Relaxed structures: TiAl

Hydrostatic pressure was applied to TiAl. The atoms and the lattice relaxed at each pressure.

TiAl (P4/mmm), relaxed in vdW-DF-cx (SIESTA):
{"group": "P4/mmm", "cell": {"a": 2.808, "c": 4.077}, "sites": [["Al", "1a", 0, 0, 0], ["Ti", "1d", 0.5, 0.5, 0.5]]}

TiAl (P4/mmm), at 1.5 GPa, relaxed in PBE (VASP):
{"group": "P4/mmm", "cell": {"a": 2.812, "c": 4.047}, "sites": [["Al", "1a", 0, 0, 0], ["Ti", "1d", 0.5, 0.5, 0.5]]}

TiAl (P4/mmm), at 1.5 GPa, relaxed in PBEsol (GPAW):
{"group": "P4/mmm", "cell": {"a": 2.787, "c": 4.014}, "sites": [["Al", "1a", 0, 0, 0], ["Ti", "1d", 0.5, 0.5, 0.5]]}

TiAl (P4/mmm), at 3 GPa, relaxed in PBE (VASP):
{"group": "P4/mmm", "cell": {"a": 2.801, "c": 4.031}, "sites": [["Al", "1a", 0, 0, 0], ["Ti", "1d", 0.5, 0.5, 0.5]]}

TiAl (P4/mmm), at 6 GPa, relaxed in PBE (VASP):
{"group": "P4/mmm", "cell": {"a": 2.78, "c": 3.999}, "sites": [["Al", "1a", 0, 0, 0], ["Ti", "1d", 0.5, 0.5, 0.5]]}

TiAl (P4/mmm), at 6 GPa, relaxed in r2SCAN (VASP):
{"group": "P4/mmm", "cell": {"a": 2.772, "c": 3.992}, "sites": [["Al", "1a", 0, 0, 0], ["Ti", "1d", 0.5, 0.5, 0.5]]}

TiAl (P4/mmm), at 6 GPa, relaxed in vdW-DF-cx (SIESTA):
{"group": "P4/mmm", "cell": {"a": 2.765, "c": 4.014}, "sites": [["Al", "1a", 0, 0, 0], ["Ti", "1d", 0.5, 0.5, 0.5]]}
